Relaxed structures: MgTiO3

In MgTiO3, every Ti atom was replaced by Ge, Zr or Sn. Each began in the structure of MgTiO3, and the atoms and the lattice relaxed within its symmetry.

MgTiO3 (P4mm), unstable to distortion according to a learned potential, relaxed in r2SCAN+rVV10 (VASP):
{"group": "P4mm", "cell": {"a": 3.688, "c": 4.484}, "sites": [["Mg", "1b", 0.5, 0.5, 0.7814], ["O", "1a", 0, 0, 0.5025], ["O", "2c", 0, 0.5, 0.9801], ["Ti", "1a", 0, 0, 0.1159]]}

MgTiO3 (P4mm), unstable to distortion according to a learned potential, relaxed in LDA (SIESTA):
{"group": "P4mm", "cell": {"a": 3.664, "c": 4.333}, "sites": [["Mg", "1b", 0.5, 0.5, 0.7607], ["O", "1a", 0, 0, 0.5152], ["O", "2c", 0, 0.5, 0.9843], ["Ti", "1a", 0, 0, 0.1154]]}

MgGeO3 (P4mm), unstable to distortion according to a learned potential, relaxed in r2SCAN+rVV10 (VASP):
{"group": "P4mm", "cell": {"a": 3.479, "c": 4.633}, "sites": [["Ge", "1a", 0, 0, 0.1332], ["Mg", "1b", 0.5, 0.5, 0.743], ["O", "1a", 0, 0, 0.5106], ["O", "2c", 0, 0.5, 0.9866]]}

MgGeO3 (P4mm), unstable to distortion according to a learned potential, relaxed in LDA (SIESTA):
{"group": "P4mm", "cell": {"a": 3.469, "c": 4.606}, "sites": [["Ge", "1a", 0, 0, 0.1379], ["Mg", "1b", 0.5, 0.5, 0.7362], ["O", "1a", 0, 0, 0.5166], ["O", "2c", 0, 0.5, 0.9846]]}

MgZrO3 (P4mm), unstable to distortion according to a learned potential, relaxed in r2SCAN+D3(BJ) (VASP):
{"group": "P4mm", "cell": {"a": 3.926, "c": 4.523}, "sites": [["Mg", "1b", 0.5, 0.5, 0.7928], ["O", "1a", 0, 0, 0.5268], ["O", "2c", 0, 0.5, 0.9671], ["Zr", "1a", 0, 0, 0.1062]]}

MgZrO3 (P4mm), unstable to distortion according to a learned potential, relaxed in rev-vdW-DF2 (VASP):
{"group": "P4mm", "cell": {"a": 3.942, "c": 4.555}, "sites": [["Mg", "1b", 0.5, 0.5, 0.7906], ["O", "1a", 0, 0, 0.5265], ["O", "2c", 0, 0.5, 0.9679], ["Zr", "1a", 0, 0, 0.107]]}

MgZrO3 (P4mm), unstable to distortion according to a learned potential, relaxed in r2SCAN+rVV10 (VASP):
{"group": "P4mm", "cell": {"a": 3.932, "c": 4.513}, "sites": [["Mg", "1b", 0.5, 0.5, 0.792], ["O", "1a", 0, 0, 0.5279], ["O", "2c", 0, 0.5, 0.9673], ["Zr", "1a", 0, 0, 0.1055]]}

MgZrO3 (P4mm), unstable to distortion according to a learned potential, relaxed in LDA (SIESTA):
{"group": "P4mm", "cell": {"a": 3.917, "c": 4.393}, "sites": [["Mg", "1b", 0.5, 0.5, 0.7752], ["O", "1a", 0, 0, 0.5401], ["O", "2c", 0, 0.5, 0.9701], ["Zr", "1a", 0, 0, 0.1045]]}

MgSnO3 (P4mm), unstable to distortion according to a learned potential, relaxed in r2SCAN+D3(BJ) (VASP):
{"group": "P4mm", "cell": {"a": 3.719, "c": 4.893}, "sites": [["Mg", "1b", 0.5, 0.5, 0.7705], ["O", "1a", 0, 0, 0.525], ["O", "2c", 0, 0.5, 0.9663], ["Sn", "1a", 0, 0, 0.132]]}

MgSnO3 (P4mm), unstable to distortion according to a learned potential, relaxed in rev-vdW-DF2 (VASP):
{"group": "P4mm", "cell": {"a": 3.733, "c": 4.986}, "sites": [["Mg", "1b", 0.5, 0.5, 0.7701], ["O", "1a", 0, 0, 0.5247], ["O", "2c", 0, 0.5, 0.9646], ["Sn", "1a", 0, 0, 0.1361]]}

MgSnO3 (P4mm), unstable to distortion according to a learned potential, relaxed in r2SCAN+rVV10 (VASP):
{"group": "P4mm", "cell": {"a": 3.718, "c": 4.87}, "sites": [["Mg", "1b", 0.5, 0.5, 0.7688], ["O", "1a", 0, 0, 0.5264], ["O", "2c", 0, 0.5, 0.9665], ["Sn", "1a", 0, 0, 0.1318]]}

MgSnO3 (P4mm), unstable to distortion according to a learned potential, relaxed in LDA (SIESTA):
{"group": "P4mm", "cell": {"a": 3.702, "c": 4.898}, "sites": [["Mg", "1b", 0.5, 0.5, 0.7619], ["O", "1a", 0, 0, 0.5342], ["O", "2c", 0, 0.5, 0.9623], ["Sn", "1a", 0, 0, 0.1394]]}

MgSnO3 (P4mm), held on the lattice of MgTiO3, relaxed in r2SCAN+D3(BJ) (VASP):
{"group": "P4mm", "cell": {"a": 3.685, "c": 4.494}, "sites": [["Mg", "1b", 0.5, 0.5, 0.7534], ["O", "1a", 0, 0, 0.5493], ["O", "2c", 0, 0.5, 0.9661], ["Sn", "1a", 0, 0, 0.125]]}

MgSnO3 (P4mm), held on the lattice of MgTiO3, relaxed in rev-vdW-DF2 (VASP):
{"group": "P4mm", "cell": {"a": 3.701, "c": 4.548}, "sites": [["Mg", "1b", 0.5, 0.5, 0.7523], ["O", "1a", 0, 0, 0.5506], ["O", "2c", 0, 0.5, 0.9639], ["Sn", "1a", 0, 0, 0.1292]]}

MgSnO3 (P4mm), held on the lattice of MgTiO3, relaxed in r2SCAN+rVV10 (VASP):
{"group": "P4mm", "cell": {"a": 3.688, "c": 4.484}, "sites": [["Mg", "1b", 0.5, 0.5, 0.7529], ["O", "1a", 0, 0, 0.5494], ["O", "2c", 0, 0.5, 0.9667], ["Sn", "1a", 0, 0, 0.1243]]}

MgSnO3 (P4mm), held on the lattice of MgTiO3, relaxed in LDA (SIESTA):
{"group": "P4mm", "cell": {"a": 3.664, "c": 4.333}, "sites": [["Mg", "1b", 0.5, 0.5, 0.7395], ["O", "1a", 0, 0, 0.5669], ["O", "2c", 0, 0.5, 0.9617], ["Sn", "1a", 0, 0, 0.1301]]}
